Relaxed structures: Tb2Mo3Si4

Films of Tb2Mo3Si4 with (010) faces were cut to different thicknesses. Each has the bulk's composition, and bare surfaces. The in-plane lattice was held at the bulk's, and all atoms relaxed.

Tb2Mo3Si4 (P21/c), spin-polarized, relaxed in PBEsol:
{"group": "P2_1/c", "cell": {"a": 6.795, "b": 6.829, "c": 6.691, "beta": 109.3}, "sites": [["Mo", "2a", 0, 0, 0], ["Mo", "4e", 0.25, 0.6655, 0.2505], ["Si", "4e", 0.0017, 0.6314, 0.8702], ["Si", "4e", 0.4112, 0.5432, 0.6319], ["Tb", "4e", 0.3103, 0.1681, 0.4385]]}

The (010) surface of Tb2Mo3Si4 (P21/c), 3.4 Å film, spin-polarized, relaxed in PBEsol:
9
Lattice="6.6906 0.0005 0 -2.2466 6.4133 0 0 0 15.296" pbc="T T F"
Tb 2.227 1.782 6.27
Si 2.286 5.864 6.417
Mo 0.121 5.103 7.315
Si 4.569 3.837 7.544
Mo 0 0 7.648
Si -0.125 2.577 7.752
Mo 4.323 1.31 7.981
Si 2.158 0.549 8.879
Tb 2.217 4.632 9.026

The (010) surface of Tb2Mo3Si4 (P21/c), 6.8 Å film, spin-polarized, relaxed in PBEsol:
18
Lattice="6.6906 0.0005 0 -2.2466 6.4133 0 0 0 18.7108" pbc="T T F"
Tb 2.242 1.877 6.396
Mo -0.138 5.034 6.782
Si 2.069 6.354 6.84
Si 4.452 3.743 7.218
Si -0.108 2.617 7.743
Mo -2.179 6.38 7.672
Si 2.548 0.071 8.633
Tb 2.204 4.347 8.849
Mo 4.439 1.646 8.871
Mo 1.094 1.646 9.839
Tb -1.141 4.347 9.861
Si 5.893 0.071 10.078
Si 3.237 2.617 10.967
Mo 1.166 6.38 11.038
Si 1.107 3.742 11.493
Mo 3.208 5.034 11.929
Si -1.276 6.354 11.871
Tb 5.587 1.878 12.315

The (010) surface of Tb2Mo3Si4 (P21/c), 10.2 Å film, spin-polarized, relaxed in PBEsol:
27
Lattice="6.6906 0.0005 0 -2.2466 6.4133 0 0 0 22.1256" pbc="T T F"
Tb 2.248 1.869 6.375
Mo -0.153 5.046 6.777
Si 2.059 6.357 6.799
Si 4.459 3.735 7.205
Si -0.091 2.628 7.748
Mo -2.203 6.376 7.739
Si 2.547 0.096 8.619
Mo 4.497 1.616 8.821
Tb 2.189 4.367 8.772
Mo 1.071 1.612 9.889
Tb -1.127 4.398 9.853
Si 3.556 6.394 10.202
Si 3.301 2.629 10.775
Mo 3.345 0 11.063
Si 1.142 3.784 11.351
Si 0.888 0.02 11.924
Mo 3.373 4.802 12.237
Tb 5.571 2.016 12.273
Mo -0.053 4.798 13.304
Tb 2.255 2.047 13.354
Si 1.897 6.318 13.506
Mo 6.647 0.038 14.387
Si 4.535 3.786 14.378
Si -0.015 2.679 14.921
Si 2.385 0.057 15.326
Mo 4.597 1.368 15.349
Tb 2.196 4.545 15.751

The (010) surface of Tb2Mo3Si4 (P21/c), 13.7 Å film, spin-polarized, relaxed in PBEsol:
36
Lattice="6.6906 0.0005 0 -2.2466 6.4133 0 0 0 25.5404" pbc="T T F"
Tb 2.245 1.859 6.376
Mo -0.147 5.049 6.786
Si 2.064 6.359 6.805
Si 4.46 3.734 7.196
Si -0.089 2.626 7.746
Mo -2.194 6.376 7.731
Si 2.558 0.098 8.637
Mo 4.502 1.621 8.828
Tb 2.19 4.364 8.769
Tb -1.132 4.401 9.843
Mo 1.066 1.613 9.889
Si 3.562 6.393 10.178
Si 3.29 2.637 10.768
Mo 3.361 0 11.109
Si 1.129 3.782 11.345
Si -1.363 6.41 11.925
Tb 5.576 1.998 12.206
Mo 3.325 4.816 12.198
Tb 2.231 1.998 13.335
Mo -0.02 4.816 13.343
Si 1.982 6.411 13.615
Si 4.474 3.782 14.195
Mo 0.016 0 14.432
Si -0.056 2.636 14.772
Si 0.217 6.393 15.363
Mo 4.412 1.613 15.652
Tb 2.214 4.402 15.697
Mo 1.156 1.621 16.712
Tb -1.155 4.364 16.771
Si 5.904 0.098 16.903
Si 3.256 2.626 17.795
Mo 1.151 6.376 17.81
Si 1.115 3.734 18.344
Si -1.281 6.359 18.736
Mo 3.198 5.049 18.754
Tb 5.59 1.86 19.165
